Relaxed structures: RhPt3Zn4

In RhPt3Zn4, every Pt atom was replaced by Co, Ni or Pd. Each began in the structure of RhPt3Zn4, and the atoms and the lattice relaxed within its symmetry.

RhPt3Zn4 (P4/mmm), relaxed in PBEsol (our DFT code):
{"group": "P4/mmm", "cell": {"a": 4.258, "c": 6.036}, "sites": [["Pt", "1b", 0, 0, 0.5], ["Pt", "1c", 0.5, 0.5, 0], ["Pt", "1d", 0.5, 0.5, 0.5], ["Rh", "1a", 0, 0, 0], ["Zn", "4i", 0, 0.5, 0.2457]]}

RhPt3Zn4 (P4/mmm), relaxed in HSEsol (our DFT code):
{"group": "P4/mmm", "cell": {"a": 4.245, "c": 6.018}, "sites": [["Pt", "1b", 0, 0, 0.5], ["Pt", "1c", 0.5, 0.5, 0], ["Pt", "1d", 0.5, 0.5, 0.5], ["Rh", "1a", 0, 0, 0], ["Zn", "4i", 0, 0.5, 0.2446]]}

RhPt3Zn4 (P4/mmm), relaxed in vdW-DF-C09 (SIESTA):
{"group": "P4/mmm", "cell": {"a": 4.263, "c": 6.059}, "sites": [["Pt", "1b", 0, 0, 0.5], ["Pt", "1c", 0.5, 0.5, 0], ["Pt", "1d", 0.5, 0.5, 0.5], ["Rh", "1a", 0, 0, 0], ["Zn", "4i", 0, 0.5, 0.245]]}

RhNi3Zn4 (P4/mmm), relaxed in r2SCAN (our DFT code):
{"group": "P4/mmm", "cell": {"a": 4.079, "c": 5.784}, "sites": [["Ni", "1b", 0, 0, 0.5], ["Ni", "1c", 0.5, 0.5, 0], ["Ni", "1d", 0.5, 0.5, 0.5], ["Rh", "1a", 0, 0, 0], ["Zn", "4i", 0, 0.5, 0.2578]]}

RhNi3Zn4 (P4/mmm), relaxed in HSE06 (our DFT code):
{"group": "P4/mmm", "cell": {"a": 4.106, "c": 5.805}, "sites": [["Ni", "1b", 0, 0, 0.5], ["Ni", "1c", 0.5, 0.5, 0], ["Ni", "1d", 0.5, 0.5, 0.5], ["Rh", "1a", 0, 0, 0], ["Zn", "4i", 0, 0.5, 0.2559]]}

RhPd3Zn4 (P4/mmm), relaxed in LDA (VASP):
{"group": "P4/mmm", "cell": {"a": 4.208, "c": 5.952}, "sites": [["Pd", "1b", 0, 0, 0.5], ["Pd", "1c", 0.5, 0.5, 0], ["Pd", "1d", 0.5, 0.5, 0.5], ["Rh", "1a", 0, 0, 0], ["Zn", "4i", 0, 0.5, 0.2466]]}

RhPd3Zn4 (P4/mmm), relaxed in r2SCAN (our DFT code):
{"group": "P4/mmm", "cell": {"a": 4.263, "c": 6.033}, "sites": [["Pd", "1b", 0, 0, 0.5], ["Pd", "1c", 0.5, 0.5, 0], ["Pd", "1d", 0.5, 0.5, 0.5], ["Rh", "1a", 0, 0, 0], ["Zn", "4i", 0, 0.5, 0.2459]]}

RhPd3Zn4 (P4/mmm), relaxed in HSEsol (our DFT code):
{"group": "P4/mmm", "cell": {"a": 4.236, "c": 5.992}, "sites": [["Pd", "1b", 0, 0, 0.5], ["Pd", "1c", 0.5, 0.5, 0], ["Pd", "1d", 0.5, 0.5, 0.5], ["Rh", "1a", 0, 0, 0], ["Zn", "4i", 0, 0.5, 0.2455]]}

RhPd3Zn4 (P4/mmm), relaxed in HSE06 (our DFT code):
{"group": "P4/mmm", "cell": {"a": 4.283, "c": 6.061}, "sites": [["Pd", "1b", 0, 0, 0.5], ["Pd", "1c", 0.5, 0.5, 0], ["Pd", "1d", 0.5, 0.5, 0.5], ["Rh", "1a", 0, 0, 0], ["Zn", "4i", 0, 0.5, 0.2451]]}

RhPd3Zn4 (P4/mmm), relaxed in vdW-DF-C09 (SIESTA):
{"group": "P4/mmm", "cell": {"a": 4.234, "c": 6.009}, "sites": [["Pd", "1b", 0, 0, 0.5], ["Pd", "1c", 0.5, 0.5, 0], ["Pd", "1d", 0.5, 0.5, 0.5], ["Rh", "1a", 0, 0, 0], ["Zn", "4i", 0, 0.5, 0.2468]]}

RhCo3Zn4 (P4/mmm), held on the lattice of RhPt3Zn4, spin-polarized, relaxed in PBEsol (our DFT code):
{"group": "P4/mmm", "cell": {"a": 4.258, "c": 6.036}, "sites": [["Co", "1b", 0, 0, 0.5], ["Co", "1c", 0.5, 0.5, 0], ["Co", "1d", 0.5, 0.5, 0.5], ["Rh", "1a", 0, 0, 0], ["Zn", "4i", 0, 0.5, 0.2565]]}

RhCo3Zn4 (P4/mmm), held on the lattice of RhPt3Zn4, spin-polarized, relaxed in r2SCAN (our DFT code) (doubtful):
{"group": "P4/mmm", "cell": {"a": 4.276, "c": 6.061}, "sites": [["Co", "1b", 0, 0, 0.5], ["Co", "1c", 0.5, 0.5, 0], ["Co", "1d", 0.5, 0.5, 0.5], ["Rh", "1a", 0, 0, 0], ["Zn", "4i", 0, 0.5, 0.2497]]}
